Relaxed structures: LiF

Biaxial strain was applied to LiF in the (0001) plane. Positive strain is tensile. The atoms and the rest of the lattice relaxed, so that the only stress is the imposed one.

LiF (P63mc), relaxed in PBEsol (VASP):
{"group": "P6_3mc", "cell": {"a": 3.098, "c": 4.802}, "sites": [["F", "2b", "1/3", "2/3", 0.9923], ["Li", "2b", "1/3", "2/3", 0.3827]]}

LiF (P63mc), relaxed in WC (Quantum ESPRESSO):
{"group": "P6_3mc", "cell": {"a": 3.106, "c": 4.819}, "sites": [["F", "2b", "1/3", "2/3", 0.9924], ["Li", "2b", "1/3", "2/3", 0.3826]]}

LiF (P63mc), -2% biaxial strain in the (0001) plane, relaxed in PBEsol (VASP):
{"group": "P6_3mc", "cell": {"a": 3.035, "c": 4.915}, "sites": [["F", "2b", "1/3", "2/3", 0.9977], ["Li", "2b", "1/3", "2/3", 0.3773]]}

LiF (P63mc), -2% biaxial strain in the (0001) plane, relaxed in WC (Quantum ESPRESSO):
{"group": "P6_3mc", "cell": {"a": 3.044, "c": 4.928}, "sites": [["F", "2b", "1/3", "2/3", 0.9976], ["Li", "2b", "1/3", "2/3", 0.3774]]}

LiF (P63mc), -1% biaxial strain in the (0001) plane, relaxed in PBEsol (VASP):
{"group": "P6_3mc", "cell": {"a": 3.066, "c": 4.862}, "sites": [["F", "2b", "1/3", "2/3", 0.9951], ["Li", "2b", "1/3", "2/3", 0.3799]]}

LiF (P63mc), -1% biaxial strain in the (0001) plane, relaxed in WC (Quantum ESPRESSO):
{"group": "P6_3mc", "cell": {"a": 3.075, "c": 4.877}, "sites": [["F", "2b", "1/3", "2/3", 0.9952], ["Li", "2b", "1/3", "2/3", 0.3798]]}

LiF (P63mc), +1% biaxial strain in the (0001) plane, relaxed in PBEsol (VASP):
{"group": "P6_3mc", "cell": {"a": 3.128, "c": 4.732}, "sites": [["F", "2b", "1/3", "2/3", 0.9889], ["Li", "2b", "1/3", "2/3", 0.3861]]}

LiF (P63mc), +1% biaxial strain in the (0001) plane, relaxed in WC (Quantum ESPRESSO):
{"group": "P6_3mc", "cell": {"a": 3.137, "c": 4.751}, "sites": [["F", "2b", "1/3", "2/3", 0.9892], ["Li", "2b", "1/3", "2/3", 0.3858]]}

LiF (P63mc), +2% biaxial strain in the (0001) plane, relaxed in PBEsol (VASP):
{"group": "P6_3mc", "cell": {"a": 3.159, "c": 4.637}, "sites": [["F", "2b", "1/3", "2/3", 0.9842], ["Li", "2b", "1/3", "2/3", 0.3908]]}

LiF (P63mc), +2% biaxial strain in the (0001) plane, relaxed in WC (Quantum ESPRESSO):
{"group": "P6_3mc", "cell": {"a": 3.168, "c": 4.663}, "sites": [["F", "2b", "1/3", "2/3", 0.9848], ["Li", "2b", "1/3", "2/3", 0.3902]]}

LiF (P63mc), +2% biaxial strain in the (0001) plane, other dimensions held, relaxed in PBEsol (VASP):
{"group": "P6_3mc", "cell": {"a": 3.159, "c": 4.803}, "sites": [["F", "2b", "1/3", "2/3", 0.99], ["Li", "2b", "1/3", "2/3", 0.385]]}

LiF (P63mc), +2% biaxial strain in the (0001) plane, other dimensions held, relaxed in WC (Quantum ESPRESSO):
{"group": "P6_3mc", "cell": {"a": 3.168, "c": 4.819}, "sites": [["F", "2b", "1/3", "2/3", 0.9902], ["Li", "2b", "1/3", "2/3", 0.3848]]}
